Relaxed structures: HfIr3

The outermost plane of Hf on both faces of a (111) film of HfIr3 was replaced by V, Zr or Ta. The film has 16 atoms in its cell. They relaxed, at the in-plane lattice that an earlier step gave it.

A (111) film of HfIr3, about 9 Å thick, relaxed in PBEsol (GPAW):
16
Lattice="5.5449 0 0 -2.7725 4.802 0 0 0 19.7911" pbc="T T F"
Hf 2.772 1.601 6.507
Ir 0 1.608 6.572
Ir -1.38 3.998 6.572
Ir 1.38 3.998 6.572
Ir 1.404 0.811 8.765
Ir 4.141 0.811 8.765
Hf 0 3.201 8.758
Ir 2.772 3.181 8.765
Hf 0 0 11.033
Ir 2.772 0.021 11.026
Ir 1.404 2.391 11.026
Ir 4.141 2.391 11.026
Ir 0 1.593 13.219
Ir -1.393 4.006 13.219
Ir 1.393 4.006 13.219
Hf 2.772 1.601 13.284

A (111) film of HfIr3, about 9 Å thick, relaxed in revPBE (SIESTA):
16
Lattice="5.5449 0 0 -2.7725 4.802 0 0 0 19.7911" pbc="T T F"
Ir 0 1.61 6.487
Hf 2.772 1.601 6.455
Ir -1.378 3.997 6.487
Ir 1.378 3.997 6.487
Hf 0 3.201 8.709
Ir 1.397 0.807 8.75
Ir 4.148 0.807 8.75
Ir 2.772 3.189 8.75
Ir 2.772 0.013 11.041
Ir 1.397 2.395 11.041
Ir 4.148 2.395 11.041
Hf 0 0 11.082
Ir 0 1.591 13.304
Hf 2.772 1.601 13.336
Ir -1.395 4.007 13.304
Ir 1.395 4.007 13.304

A (111) film of HfIr3, about 9 Å thick, with V for the outermost Hf, relaxed in PBEsol (GPAW):
16
Lattice="5.5449 0 0 -2.7725 4.802 0 0 0 19.7417" pbc="T T F"
Ir 0 1.605 6.577
Ir -1.382 4 6.577
Ir 1.382 4 6.577
V 2.772 1.601 6.702
Ir 1.427 0.824 8.702
Ir 4.117 0.824 8.702
Hf 0 3.201 8.74
Ir 2.772 3.154 8.702
Hf 0 0 11.002
Ir 2.772 0.048 11.04
Ir 1.427 2.377 11.04
Ir 4.117 2.377 11.04
V 2.772 1.601 13.04
Ir 0 1.596 13.165
Ir -1.39 4.004 13.165
Ir 1.39 4.004 13.165

A (111) film of HfIr3, about 9 Å thick, with V for the outermost Hf, relaxed in revPBE (SIESTA):
16
Lattice="5.5449 0 0 -2.7725 4.802 0 0 0 19.7417" pbc="T T F"
Ir 0 1.606 6.499
Ir -1.382 3.999 6.499
Ir 1.382 3.999 6.499
V 2.772 1.601 6.659
Ir 1.414 0.816 8.693
Ir 4.131 0.816 8.693
Hf 0 3.201 8.677
Ir 2.772 3.169 8.693
Ir 2.772 0.032 11.049
Ir 1.414 2.385 11.049
Ir 4.131 2.385 11.049
Hf 0 0 11.065
V 2.772 1.601 13.082
Ir 0 1.595 13.243
Ir -1.391 4.004 13.243
Ir 1.391 4.004 13.243

A (111) film of HfIr3, about 9 Å thick, with Zr for the outermost Hf, relaxed in PBEsol (GPAW):
16
Lattice="5.5449 0 0 -2.7725 4.802 0 0 0 19.7417" pbc="T T F"
Zr 2.772 1.601 6.457
Ir 0 1.614 6.551
Ir -1.375 3.995 6.551
Ir 1.375 3.995 6.551
Ir 1.403 0.81 8.742
Ir 4.142 0.81 8.742
Hf 0 3.201 8.734
Ir 2.772 3.182 8.742
Hf 0 0 11.008
Ir 2.772 0.019 11
Ir 1.403 2.392 11
Ir 4.142 2.392 11
Ir 0 1.587 13.191
Ir -1.398 4.008 13.191
Ir 1.398 4.008 13.191
Zr 2.772 1.601 13.285

A (111) film of HfIr3, about 9 Å thick, with Zr for the outermost Hf, relaxed in revPBE (SIESTA):
16
Lattice="5.5449 0 0 -2.7725 4.802 0 0 0 19.7417" pbc="T T F"
Zr 2.772 1.601 6.394
Ir 0 1.615 6.469
Ir -1.374 3.995 6.469
Ir 1.374 3.995 6.469
Ir 1.397 0.807 8.726
Ir 4.148 0.807 8.726
Hf 0 3.201 8.685
Ir 2.772 3.189 8.726
Ir 2.772 0.012 11.015
Ir 1.397 2.395 11.015
Ir 4.148 2.395 11.015
Hf 0 0 11.057
Ir 0 1.587 13.273
Zr 2.772 1.601 13.348
Ir -1.398 4.009 13.273
Ir 1.398 4.009 13.273

A (111) film of HfIr3, about 9 Å thick, with Ta for the outermost Hf, relaxed in PBEsol (GPAW):
16
Lattice="5.5449 0 0 -2.7725 4.802 0 0 0 19.7417" pbc="T T F"
Ir 0 1.608 6.54
Ir -1.38 3.998 6.54
Ir 1.38 3.998 6.54
Ta 2.772 1.601 6.604
Ir 1.41 0.814 8.723
Ir 4.135 0.814 8.723
Hf 0 3.201 8.711
Ir 2.772 3.173 8.723
Hf 0 0 11.031
Ir 2.772 0.028 11.019
Ir 1.41 2.387 11.019
Ir 4.135 2.387 11.019
Ta 2.772 1.601 13.137
Ir 0 1.594 13.202
Ir -1.392 4.005 13.202
Ir 1.392 4.005 13.202

A (111) film of HfIr3, about 9 Å thick, with Ta for the outermost Hf, relaxed in revPBE (SIESTA):
16
Lattice="5.5449 0 0 -2.7725 4.802 0 0 0 19.7417" pbc="T T F"
Ir 0 1.608 6.457
Ir -1.38 3.998 6.457
Ir 1.38 3.998 6.457
Ta 2.772 1.601 6.564
Ir 1.402 0.809 8.711
Ir 4.143 0.809 8.711
Hf 0 3.201 8.652
Ir 2.772 3.184 8.711
Ir 2.772 0.018 11.031
Ir 1.402 2.392 11.031
Ir 4.143 2.392 11.031
Hf 0 0 11.089
Ta 2.772 1.601 13.178
Ir 0 1.593 13.284
Ir -1.393 4.005 13.284
Ir 1.393 4.005 13.284
